Relaxed structures: WMoSeTe3

In a sheet of WMoSeTe3, every W atom was replaced by Ta or Pt. Each began in the structure of WMoSeTe3, and the atoms and the in-plane lattice relaxed within its symmetry.

A sheet of WMoSeTe3, relaxed in r2SCAN (VASP):
6
Lattice="3.5022 0 0 0 6.0539 0 0 0 16.709" pbc="T T F"
Te 0.876 3.639 6.518
Se 2.627 0.603 6.74
W 2.627 2.577 8.322
Mo 0.876 5.692 8.333
Te 0.876 3.636 10.114
Te 2.627 0.596 10.186

A sheet of WMoSeTe3, relaxed in rev-vdW-DF2 (CP2K):
6
Lattice="3.52 0 0 0 6.079 0 0 0 16.709" pbc="T T F"
Te 0.88 3.651 6.487
Se 2.64 0.608 6.716
W 2.64 2.584 8.319
Mo 0.88 5.72 8.331
Te 0.88 3.648 10.14
Te 2.64 0.601 10.22

A sheet of TaMoSeTe3, relaxed in r2SCAN (VASP):
6
Lattice="3.5806 0 0 0 6.1965 0 0 0 16.7259" pbc="T T F"
Te 0.895 3.772 6.545
Se 2.685 0.58 6.733
Ta 2.685 2.567 8.31
Mo 0.895 5.884 8.361
Te 0.895 3.739 10.104
Te 2.685 0.594 10.239

A sheet of TaMoSeTe3, relaxed in rev-vdW-DF2 (CP2K):
6
Lattice="3.5782 0 0 0 6.1993 0 0 0 16.7259" pbc="T T F"
Te 0.895 3.766 6.503
Se 2.684 0.585 6.706
Ta 2.684 2.573 8.311
Mo 0.895 5.886 8.357
Te 0.895 3.735 10.141
Te 2.684 0.601 10.276

A sheet of PtMoSeTe3, unstable to distortion according to a learned potential, relaxed in r2SCAN (VASP):
6
Lattice="3.5735 0 0 0 6.2274 0 0 0 16.6879" pbc="T T F"
Se 2.68 0.553 6.607
Te 0.893 3.834 6.788
Pt 2.68 2.403 8.287
Mo 0.893 6.106 8.296
Te 0.893 3.881 9.93
Te 2.68 0.445 10.269

A sheet of PtMoSeTe3, unstable to distortion according to a learned potential, relaxed in PBEsol (GPAW):
6
Lattice="3.4862 0 0 0 6.1016 0 0 0 16.6879" pbc="T T F"
Se 2.615 0.522 6.573
Te 0.872 3.774 6.771
Pt 2.615 2.331 8.29
Mo 0.872 6.011 8.306
Te 0.872 3.802 9.931
Te 2.615 0.434 10.306

A sheet of PtMoSeTe3, unstable to distortion according to a learned potential, relaxed in rev-vdW-DF2 (CP2K):
6
Lattice="3.5482 0 0 0 6.2529 0 0 0 16.6879" pbc="T T F"
Se 2.661 0.54 6.565
Te 0.887 3.865 6.705
Pt 2.661 2.377 8.292
Mo 0.887 6.15 8.307
Te 0.887 3.874 9.968
Te 2.661 0.487 10.339
